Relaxed structures: BaPtZn4

One point defect at a time was put into BaPtZn4: Zn vacancy (site 2 of 3); Ba vacancy. The perfect cell has 24 atoms. Its lattice was held, and the atoms relaxed.

BaPtZn4 (Pmma), relaxed in r2SCAN:
{"group": "Pmma", "cell": {"a": 8.012, "b": 4.095, "c": 7.743}, "sites": [["Ba", "2f", 0.25, 0.5, 0.4084], ["Pt", "2f", 0.25, 0.5, 0.8158], ["Zn", "2b", 0, 0.5, 0], ["Zn", "2e", 0.25, 0, 0.0586], ["Zn", "4i", 0.0542, 0, 0.7704]]}

BaPtZn4 (Pmma), relaxed in PBEsol:
{"group": "Pmma", "cell": {"a": 7.998, "b": 4.043, "c": 7.595}, "sites": [["Ba", "2e", 0.25, 0, 0.4059], ["Pt", "2e", 0.25, 0, 0.8124], ["Zn", "2a", 0, 0, 0], ["Zn", "2f", 0.25, 0.5, 0.0561], ["Zn", "4j", 0.0521, 0.5, 0.7629]]}

BaPtZn4 (Pmma), relaxed in r2SCAN+D3(BJ)-ATM+SOC:
{"group": "Pmma", "cell": {"a": 7.622, "b": 4.186, "c": 7.85}, "sites": [["Ba", "2e", 0.25, 0, 0.597], ["Pt", "2e", 0.25, 0, 0.194], ["Zn", "2a", 0, 0, 0], ["Zn", "2f", 0.25, 0.5, 0.9406], ["Zn", "4j", 0.0578, 0.5, 0.2297]]}

A neutral Zn vacancy (site 2 of 3) in BaPtZn4 (Pmma), 24-atom cell, relaxed in r2SCAN:
{"group": "Fmm2", "cell": {"a": 8.19, "b": 16.023, "c": 15.487}, "sites": [["Ba", "8b", 0.25, 0.25, 0.3265], ["Ba", "8d", 0.2436, 0, 0.426], ["Pt", "8b", 0.25, 0.25, 0.0356], ["Pt", "8d", 0.2352, 0, 0.2223], ["Zn", "4a", 0, 0, 0.0982], ["Zn", "8c", 0, 0.0856, 0.7308], ["Zn", "8c", 0, 0.1048, 0.2418], ["Zn", "8c", 0, 0.1492, 0.0153], ["Zn", "8c", 0, 0.1684, 0.4904], ["Zn", "8c", 0, 0.2439, 0.6537], ["Zn", "16e", 0.2479, 0.1261, 0.63]]}

A neutral Zn vacancy (site 2 of 3) in BaPtZn4 (Pmma), 24-atom cell, relaxed in PBEsol:
{"group": "Fmm2", "cell": {"a": 8.085, "b": 15.995, "c": 15.19}, "sites": [["Ba", "8b", 0.25, 0.25, 0.3257], ["Ba", "8d", 0.2439, 0, 0.4271], ["Pt", "8b", 0.25, 0.25, 0.0341], ["Pt", "8d", 0.2354, 0, 0.2239], ["Zn", "4a", 0, 0, 0.0992], ["Zn", "8c", 0, 0.0869, 0.7341], ["Zn", "8c", 0, 0.1052, 0.2468], ["Zn", "8c", 0, 0.1487, 0.0115], ["Zn", "8c", 0, 0.1655, 0.4881], ["Zn", "8c", 0, 0.2447, 0.6529], ["Zn", "16e", 0.2476, 0.1251, 0.6289]]}

A neutral Ba vacancy in BaPtZn4 (Pmma), 24-atom cell, relaxed in r2SCAN:
{"group": "Fmm2", "cell": {"a": 8.19, "b": 16.023, "c": 15.487}, "sites": [["Ba", "4a", 0, 0, 0.1664], ["Ba", "8c", 0, 0.23, 0.5835], ["Pt", "4a", 0, 0, 0.4886], ["Pt", "4a", 0, 0, 0.9602], ["Pt", "8c", 0, 0.2387, 0.2873], ["Zn", "8b", 0.25, 0.25, 0.4096], ["Zn", "8c", 0, 0.1065, 0.3728], ["Zn", "8c", 0, 0.1359, 0.8812], ["Zn", "8d", 0.1975, 0, 0.8226], ["Zn", "16e", 0.2407, 0.1522, 0.7668], ["Zn", "16e", 0.2481, 0.0944, 0.983]]}

A neutral Ba vacancy in BaPtZn4 (Pmma), 24-atom cell, relaxed in PBEsol:
{"group": "Fmm2", "cell": {"a": 8.085, "b": 15.995, "c": 15.19}, "sites": [["Ba", "4a", 0, 0, 0.168], ["Ba", "8c", 0, 0.2385, 0.5799], ["Pt", "4a", 0, 0, 0.4857], ["Pt", "4a", 0, 0, 0.9648], ["Pt", "8c", 0, 0.2418, 0.2848], ["Zn", "8b", 0.25, 0.25, 0.4061], ["Zn", "8c", 0, 0.1094, 0.3713], ["Zn", "8c", 0, 0.1307, 0.8771], ["Zn", "8d", 0.2213, 0, 0.8343], ["Zn", "16e", 0.2413, 0.1507, 0.7609], ["Zn", "16e", 0.2491, 0.097, 0.9897]]}
